Relaxed structures: Ta2Co

Superlattices of Ta2Co and Nb2Co were built with (001) interfaces. Each has n planes of Ta and then n of Nb, and n was varied. Each stands free: its atoms and lattice relaxed, so the two kinds of layer share one in-plane lattice. The two pure crystals are given unstrained, in the same structure.

TaNbCo (P4/mbm), 1 + 1 superlattice, relaxed in PBEsol:
{"group": "P4/mbm", "cell": {"a": 6.049, "c": 4.941}, "sites": [["Co", "4e", 0, 0, 0.2502], ["Nb", "4g", 0.1573, 0.3427, 0], ["Ta", "4h", 0.1636, 0.6636, 0.5]]}

TaNbCo (P4/nbm), 2 + 2 superlattice, relaxed in PBEsol:
{"group": "P4/nbm", "origin": 2, "cell": {"a": 6.054, "c": 9.873}, "sites": [["Co", "2a", 0.25, 0.25, 0], ["Co", "2b", 0.25, 0.25, 0.5], ["Co", "4g", 0.25, 0.25, 0.2496], ["Nb", "8m", 0.0909, 0.5909, 0.8743], ["Ta", "8m", 0.0878, 0.5878, 0.3756]]}
